Relaxed structures: ZrVW

In ZrVW, every V atom was replaced by Nb, Mo or Ta. Each began in the structure of ZrVW, and the atoms and the lattice relaxed within its symmetry.

ZrVW (Imma), relaxed in optB86b-vdW (VASP):
{"group": "Imma", "cell": {"a": 5.284, "b": 5.286, "c": 7.427}, "sites": [["V", "4c", 0.25, 0.25, 0.25], ["W", "4a", 0, 0, 0], ["Zr", "4e", 0, 0.25, 0.6247]]}

ZrNbW (Imma), relaxed in PBEsol (GPAW):
{"group": "Imma", "cell": {"a": 5.372, "b": 5.465, "c": 7.671}, "sites": [["Nb", "4b", 0, 0, 0.5], ["W", "4d", 0.25, 0.25, 0.75], ["Zr", "4e", 0, 0.25, 0.1237]]}

ZrMoW (Imma), relaxed in r2SCAN (VASP):
{"group": "Imma", "cell": {"a": 5.367, "b": 5.407, "c": 7.62}, "sites": [["Mo", "4c", 0.25, 0.25, 0.25], ["W", "4b", 0, 0, 0.5], ["Zr", "4e", 0, 0.25, 0.875]]}

ZrTaW (Imma), relaxed in r2SCAN (VASP):
{"group": "Imma", "cell": {"a": 5.363, "b": 5.604, "c": 7.722}, "sites": [["Ta", "4b", 0, 0, 0.5], ["W", "4c", 0.25, 0.25, 0.25], ["Zr", "4e", 0, 0.25, 0.8764]]}

ZrTaW (Imma), relaxed in PBEsol (GPAW):
{"group": "Imma", "cell": {"a": 5.331, "b": 5.538, "c": 7.673}, "sites": [["Ta", "4b", 0, 0, 0.5], ["W", "4c", 0.25, 0.25, 0.25], ["Zr", "4e", 0, 0.25, 0.8763]]}

ZrTaW (Imma), relaxed in optB86b-vdW (VASP):
{"group": "Imma", "cell": {"a": 5.36, "b": 5.568, "c": 7.708}, "sites": [["Ta", "4b", 0, 0, 0.5], ["W", "4c", 0.25, 0.25, 0.25], ["Zr", "4e", 0, 0.25, 0.8763]]}

ZrNbW (Imma), held on the lattice of ZrVW, relaxed in r2SCAN (VASP):
{"group": "Imma", "cell": {"a": 5.281, "b": 5.327, "c": 7.458}, "sites": [["Nb", "4b", 0, 0, 0.5], ["W", "4c", 0.25, 0.25, 0.25], ["Zr", "4e", 0, 0.25, 0.876]]}

ZrNbW (Imma), held on the lattice of ZrVW, relaxed in PBEsol (GPAW):
{"group": "Imma", "cell": {"a": 5.25, "b": 5.267, "c": 7.401}, "sites": [["Nb", "4b", 0, 0, 0.5], ["W", "4c", 0.25, 0.25, 0.25], ["Zr", "4e", 0, 0.25, 0.876]]}
